CdBe4Se5 (I-4m2)

CdBe4Se5 was built from CdZn4Se5 (I-4m2) by replacing Zn by Be.

Quantum ESPRESSO relaxed the cell in PBE, with GBRV 1.5 ultrasoft PBE pseudopotentials, cutoffs of 45 Ry for the orbitals and 360 Ry for the density, and Gaussian smearing of 0.02 eV. That geometry also served for the hybrid HSE06 (VASP) and mBJ (VASP). A copy was also relaxed with the machine-learned potential PET-OMat-S.

Computing times, on virtual CPUs of a shared server
Method | k-points | One run
PBE (Quantum ESPRESSO) | 7×7×7 | 2 min on 8 CPUs
mBJ (VASP) | 7×7×7 | not given
HSE06 (VASP) | 4×4×4 | not given
PET-OMat-S | n/a | under 1 s on 1 CPU
One run is the wall time to compute the 10-atom cell from scratch, at fixed geometry with those k-points, plus any analysis of its bands, orbitals and charges, which differs between methods.

The crystal is tetragonal (I-4m2). Its primitive cell in POSCAR format:
CdBe4Se5
1.0
-2.6585 0 -2.6585
2.6585 0 -2.6585
-2.6585 -13.7857 0
Be Se Cd
4 5 1
Direct
0.8883 0.1117 0.2234
0.296 0.704 0.408
0.704 0.296 0.592
0.1117 0.8883 0.7766
0.25 0.25 0.5
0.658 0.842 0.684
0.0669 0.4331 0.8662
0.4331 0.0669 0.1338
0.842 0.658 0.316
0.5 0.5 0

Be has 4 Se at 2.25 to 2.27 Å; Cd has 4 Se at 2.63 Å.

Property | Method and value
Band gap (eV) | PBE gives 2.26, HSE06 gives 3.25, mBJ gives 3.22
Formation energy (eV/atom) | PBE gives −0.714, PET-OMat-S gives −0.725
Volume per atom (Å³) | PBE gives 19.49, PET-OMat-S gives 19.48
Bulk modulus (GPa) | PET-OMat-S gives 66
Harmonic-mean electron mass (m_e) | PBE gives 0.246, mBJ gives 0.373
Harmonic-mean hole mass (m_e) | PBE gives 0.45
Shear modulus (GPa) | PET-OMat-S gives 39

In PBE the gap is direct; the valence edge is mainly Se p.

At 0 K, PBE in the program VASP finds no imaginary vibration at the zone centre.